Trigonal Sr5Sb4O15 from first principles

Sr5Sb4O15 was modelled from Sr5Ta4O15 (P-3m1) by replacing Ta by Sb.

Method
The geometry is from HSE06 (VASP, 520 eV cutoff) under symmetry constraints. Values from r2SCAN (VASP) and the machine-learned potential MACE-MPA-0 follow a separate relaxation.

Computing times, on virtual CPUs of a shared Intel Xeon server
Method | k-points | One run
HSE06 (VASP) | 2×2×1 | 4.7 min on 6 CPUs
r2SCAN (VASP) | 5×5×2 | 5.1 min on 2 CPUs
LAK (VASP) | 5×5×2 | 5.7 min on 2 CPUs
r2SCAN0 (VASP) | 3×3×1 | 3.7 min on 12 CPUs
MACE-MPA-0 | n/a | under 1 s on 1 CPU
One run is the wall time to compute the 24-atom cell from scratch, at fixed geometry with those k-points, plus any analysis of its bands, orbitals and charges, which differs between methods. Semilocal runs correct the energies, forces and stresses of HSE06 (VASP) for a coarse k-mesh, and a single run's time leaves them out.

A machine-learned potential finds that this structure, once disturbed, distorts and gains at least 21 meV per atom. Spin-orbit coupling is left out of the properties listed below, though the crystal holds Sb. The HSE06 k-mesh is coarse, which can put its gap about 0.1 eV off.

Structure
data_Sr5Sb4O15
_symmetry_space_group_name_H-M 'P-3m1'
_symmetry_Int_Tables_number 164
_cell_length_a 5.657
_cell_length_b 5.657
_cell_length_c 11.536
_cell_angle_alpha 90
_cell_angle_beta 90
_cell_angle_gamma 120
loop_
_atom_site_label
_atom_site_fract_x
_atom_site_fract_y
_atom_site_fract_z
O1 0 0.5 0
O2 0.325 0.1625 0.189
O3 0.1715 0.343 0.3864
Sr1 0 0 0
Sr2 0.3333 0.6667 0.2247
Sr3 0.6667 0.3333 0.4442
Sb1 0 0 0.3124
Sb2 0.6667 0.3333 0.102

Sb has 6 O at 1.88 to 2.14 Å.

Properties
Method | Band gap (eV) | Formation energy (eV/atom) | Volume per atom (Å³) | Bulk modulus (GPa)
HSE06 | 1.22 | −2.145 | 13.32 | n/a
r2SCAN | 0.22 | −2.353 | 13.33 | n/a
MACE-MPA-0 | n/a | −2.246 | 13.92 | 103

r2SCAN0 typically makes a semiconductor's gap 0.7 eV too wide. The hybrid r2SCAN0 in the program VASP disagrees on the band gap, giving 2.22 eV.

Stability
At 0 K, MACE-MPA-0 finds it unstable, with imaginary vibration at the zone centre (down to 139i cm⁻¹).